Computed properties of Hg2InAlBr4 (Cm)

Hg2InAlBr4 was derived from Hg2InAlCl4 (P1) by replacing Cl by Br.

How was it computed?
PBEsol: plane-wave DFT (our DFT code), gave the structure
HSE06: hybrid DFT (VASP), at the PBEsol geometry
r2SCAN: meta-GGA DFT (our DFT code), relaxed for itself
mTASK: meta-GGA DFT (VASP), at the PBEsol geometry

Computing times, on virtual CPUs of a shared AMD EPYC server
Method | k-points | One run
PBEsol (our DFT code) | 5×4×4 | 71 s on 1 CPU
r2SCAN (our DFT code) | 5×4×4 | 61 s on 1 CPU
mTASK (VASP) | 5×4×4 | not given
HISS (our DFT code) | 3×2×2 | 64 s on 1 CPU
HSE06 (VASP) | 3×2×2 | not given
One run is the wall time to compute the 8-atom cell from scratch, at fixed geometry with those k-points, plus any analysis of its bands, orbitals and charges, which differs between methods.

Spin-orbit coupling is left out of the properties listed below, though the crystal holds Hg. The formation energy's elemental references include the Br2 molecule. mTASK is a more strongly nonlocal form of the meta-GGA TASK, made for the gaps of low-dimensional materials.

Where are the atoms?
The crystal is monoclinic (Cm). Its primitive cell in fractional coordinates:
a, b, c = 6.257, 6.522, 7.132 Å; α, β, γ = 85.92°, 63.98°, 80.65°
Al 0.6939 0.6425 0.6556
Br 0.3273 0.6255 0.6556
Br 0.7029 0.4893 0.9535
Br 0.7224 0.997 0.6556
Br 0.0008 0.4893 0.3577
In 0.1891 0.1508 0.6556
Hg 0.0148 0.9933 0.1095
Hg 0.4687 0.9933 0.2017

Al has 4 Br at 2.30 to 2.35 Å.

What does the calculation predict?
Property | Method and value
Band gap (eV) | PBEsol gives 1.17, HSE06 gives 1.45, r2SCAN gives 1.66, mTASK gives 2.41
Formation energy (eV/atom) | PBEsol gives −0.782, r2SCAN gives −0.925
Volume per atom (Å³) | PBEsol gives 32.26, r2SCAN gives 34.68
Bulk modulus (GPa) | PBEsol gives 10, r2SCAN gives 9
Harmonic-mean electron mass (m_e) | r2SCAN gives 0.548
Harmonic-mean hole mass (m_e) | PBEsol gives 0.23, r2SCAN gives 0.31

In PBEsol the gap is indirect; the valence edge is mainly Hg s. The machine-learned potential PET-MAD-S 1.6 has no result, as it relaxes the parent to another structure.

What is known of its stability?
At 0 K, PBEsol finds a vibration that is very soft or unstable.